Relaxed structures: Mo2Se3Te

In Mo2Se3Te, one Mo atom in 8 (next to 3 Se and 3 Te) was replaced by V or Sb. All runs used one cell of 24 atoms, in which the atoms and the lattice relaxed.

V substituting for Mo (next to 3 Se and 3 Te) in Mo2Se3Te (P3m1), 1 in 8, relaxed in PBE+D3(BJ) (VASP):
{"group": "P3m1", "cell": {"a": 6.683, "c": 12.819}, "sites": [["Mo", "1b", "1/3", "2/3", 0.7436], ["Mo", "3d", 0.0019, 0.501, 0.2637], ["Mo", "3d", 0.3334, 0.1667, 0.7441], ["Se", "1a", 0, 0, 0.6155], ["Se", "1a", 0, 0, 0.8732], ["Se", "1b", "1/3", "2/3", 0.3909], ["Se", "3d", 0.0002, 0.5001, 0.8732], ["Se", "3d", 0.3261, 0.163, 0.3861], ["Se", "3d", 0.5004, 0.0008, 0.6152], ["Te", "1b", "1/3", "2/3", 0.1151], ["Te", "3d", 0.3299, 0.1649, 0.1171], ["V", "1a", 0, 0, 0.2637]]}

Sb substituting for Mo (next to 3 Se and 3 Te) in Mo2Se3Te (P3m1), 1 in 8, relaxed in PBE+D3(BJ) (VASP):
{"group": "P3m1", "cell": {"a": 6.73, "c": 13.136}, "sites": [["Mo", "1b", "1/3", "2/3", 0.7453], ["Mo", "3d", 0.3335, 0.1668, 0.7446], ["Mo", "3d", 0.5005, 0.0011, 0.2585], ["Sb", "1a", 0, 0, 0.2859], ["Se", "1a", 0, 0, 0.619], ["Se", "1a", 0, 0, 0.8695], ["Se", "1b", "1/3", "2/3", 0.3793], ["Se", "3d", 0.0002, 0.5001, 0.8702], ["Se", "3d", 0.0014, 0.5007, 0.6195], ["Se", "3d", 0.3712, 0.1856, 0.3958], ["Te", "1b", "1/3", "2/3", 0.1164], ["Te", "3d", 0.3475, 0.1737, 0.1062]]}
